SrMgZnSi2 (P42/mmc)

SrMgZnSi2 was modelled from SrMgZnSi2 (I-4m2) by rearranging the Mg and Zn atoms into a pattern of space group P42/mmc.

How was it computed?
Structure relaxed by PBEsol in the program VASP. Also run on that structure: the hybrid HSE06 (VASP). Relaxed separately: the machine-learned potential PET-OMat-S and r2SCAN (GPAW).

Computing times, on virtual CPUs of a shared Intel Xeon server
Method | k-points | One run
PBEsol (VASP) | 7×7×3 | not given
r2SCAN (GPAW) | 7×7×3 | 4.5 min on 8 CPUs
TM (VASP) | 7×7×3 | not given
HSE06 (VASP) | 8×8×4 | not given
PET-OMat-S | n/a | under 1 s on 1 CPU
One run is the wall time to compute the 10-atom cell from scratch, at fixed geometry with those k-points, plus any analysis of its bands, orbitals and charges, which differs between methods. HSE06 (VASP) takes its exact exchange from every second k-point along each axis.

HSE06 tends to make a metal's bands too wide and its moments too large, so a GGA is often nearer to measurement. The density of states is a broadened average over interpolated bands, and can be 20% or more from the value at the Fermi level itself.

Where are the atoms?
data_SrMgZnSi2
_symmetry_space_group_name_H-M 'P42/mmc'
_symmetry_Int_Tables_number 131
_cell_length_a 4.336
_cell_length_b 4.336
_cell_length_c 10.786
_cell_angle_alpha 90
_cell_angle_beta 90
_cell_angle_gamma 90
loop_
_atom_site_label
_atom_site_fract_x
_atom_site_fract_y
_atom_site_fract_z
Mg1 0 0 0.25
Zn1 0.5 0.5 0.25
Si1 0.5 0 0.1118
Sr1 0 0.5 0

What is known of its stability?
At 0 K, PBEsol finds no imaginary vibration at the zone centre.

What does the calculation predict?
Property | PBEsol | HSE06 | PET-OMat-S | r2SCAN
Formation energy (eV/atom) | −0.332 | n/a | −0.310 | n/a
Volume per atom (Å³) | 20.28 | n/a | 21.03 | 20.74
Bulk modulus (GPa) | 61 | n/a | 52 | 62
Density of states at E_F (states/eV per atom) | 0.32 | 0.15 | n/a | 0.24
Shear modulus (GPa) | 39 | n/a | 36 | 44
Debye temperature from elasticity (K) | 388 | n/a | 371 | 412
Highest phonon at Γ (cm⁻¹) | 388 | n/a | 380 | n/a

It has no band gap in PBEsol. It has none in HSE06 either.